Crystal record: Hg7S3SeTe3 (R3m)

This crystal was built from Cd7S3SeTe3 (R3m; itself made from CdS by substitution) by replacing Cd by Hg.

The geometry is from r2SCAN (500 eV cutoff) under symmetry constraints. Single-point runs followed with the hybrid r2SCAN0+SOC. Values from the hybrid HSE06 and PBEsol follow a separate relaxation.

Computing times, on virtual CPUs of a shared Intel Xeon server
Method | k-points | One run
r2SCAN | 7×7×7 | 3.4 min on 12 CPUs
PBEsol | 7×7×7 | 3.5 min on 8 CPUs
r2SCAN+D4 | 7×7×7 | 7.1 min on 2 CPUs
r2SCAN0+SOC | 4×4×4 | 31 min on 16 CPUs
HSE06 | 4×4×4 | 3.9 min on 12 CPUs
One run is the wall time to compute the 14-atom cell from scratch, at fixed geometry with those k-points, plus any analysis of its bands, orbitals and charges, which differs between methods. Semilocal runs correct the energies, forces and stresses of HSE06 for a coarse k-mesh, and a single run's time leaves them out.

The formation energy's elemental references include the S8 molecule. r2SCAN0 is a global hybrid on r2SCAN. r2SCAN0 typically makes a semiconductor's gap 0.7 eV too wide. The HSE06 k-mesh is coarse, which can put its gap about 0.1 eV off. A review of the runs doubts the band gap from r2SCAN0+SOC, as the k-mesh, or the interpolation on it, may be too coarse.

The crystal is trigonal (R3m). Its primitive cell in extended XYZ format, in Å:
14
Lattice="2.2058 3.8206 0 -2.2058 3.8206 0 0 -2.5471 25.2751" pbc="T T T"
S 0 5.094 22.903
S 0 2.547 4.188
S 0 5.094 0.905
Se 0 5.094 11.6
Hg 0 0 0.212
Hg 0 0 22.194
Hg 0 2.547 18.194
Hg 0 5.094 14.245
Hg 0 0 10.696
Hg 0 2.547 6.734
Hg 0 5.094 3.483
Te 0 0 19.343
Te 0 2.547 15.394
Te 0 0 7.878

Property | Method and value
Band gap (eV) | r2SCAN gives 0.00, HSE06 gives 0.00, PBEsol gives 0.00, r2SCAN0+SOC gives 0.40
Formation energy (eV/atom) | r2SCAN gives −0.183, HSE06 gives −0.233, PBEsol gives −0.144
Volume per atom (Å³) | r2SCAN gives 30.43, HSE06 gives 30.35, PBEsol gives 29.60
Highest TO phonon at Γ (cm⁻¹) | r2SCAN gives 264, PBEsol gives 263

It has no band gap in r2SCAN. It has none in HSE06 either. The force field Stillinger-Weber disagrees on the highest TO phonon at Γ, giving 331 cm⁻¹.

At 0 K, r2SCAN finds no imaginary vibration at the zone centre.